Nb3Al3Si2C4 (P-3m1)

Nb3Al3Si2C4 was derived from Ti3Al3Si2C4 (P-3m1; itself made from Ti3C2Si by substitution) by replacing Ti by Nb.

How was it computed?
r2SCAN: meta-GGA DFT (our DFT code), gave the structure
HSE06: hybrid DFT (our DFT code), relaxed for itself
PBEsol: plane-wave DFT (our DFT code), relaxed for itself

Computing times, on virtual CPUs of a shared AMD EPYC server
Method | k-points | One run
r2SCAN (our DFT code) | 12×12×2 | 34 s on 1 CPU
r2SCAN (VASP) | 12×12×2 | not given
PBEsol (our DFT code) | 12×12×2 | 20 s on 1 CPU
mBEEF (VASP) | 12×12×2 | not given
r2SCAN+SOC (our DFT code) | 12×12×2 | 1.7 min on 1 CPU
HSE06 (our DFT code) | 11×11×2 | 97 s on 4 CPUs
One run is the wall time to compute the 12-atom cell from scratch, at fixed geometry with those k-points, plus any analysis of its bands, orbitals and charges, which differs between methods.

The formation energy's elemental references include diamond-cubic C. HSE06 tends to make a metal's bands too wide and its moments too large, so a GGA is often nearer to measurement. The density of states is a broadened average over interpolated bands, and can be 20% or more from the value at the Fermi level itself.

Where are the atoms?
The crystal is trigonal (P-3m1). Its primitive cell in POSCAR format:
Nb3Al3Si2C4
1.0
3.0959 0 0
-1.548 2.6812 0
0 0 17.9164
C Al Si Nb
4 3 2 3
Direct
0.3333 0.6667 0.4228
0.6667 0.3333 0.9313
0.3333 0.6667 0.0687
0.6667 0.3333 0.5772
0.6667 0.3333 0.3679
0.3333 0.6667 0.6321
0 0 0
0 0 0.7503
0 0 0.2497
0.3333 0.6667 0.8633
0.6667 0.3333 0.1367
0 0 0.5

What does the calculation predict?
Formation energy (eV/atom): r2SCAN gives −0.199, HSE06 gives −0.185, PBEsol gives −0.181
Volume per atom (Å³): r2SCAN gives 12.39, HSE06 gives 12.27, PBEsol gives 12.24
Bulk modulus (GPa): HSE06 gives 187, PBEsol gives 182
Density of states within 0.4 eV of E_F (states/eV per atom): r2SCAN gives 0.30, HSE06 gives 0.25, PBEsol gives 0.33
Shear modulus (GPa): HSE06 gives 81, PBEsol gives 79
Debye temperature from elasticity (K): HSE06 gives 569, PBEsol gives 562

It has no band gap in r2SCAN. It has none in HSE06 either.

What is known of its stability?
At 0 K, HSE06 finds no imaginary vibration at the zone centre.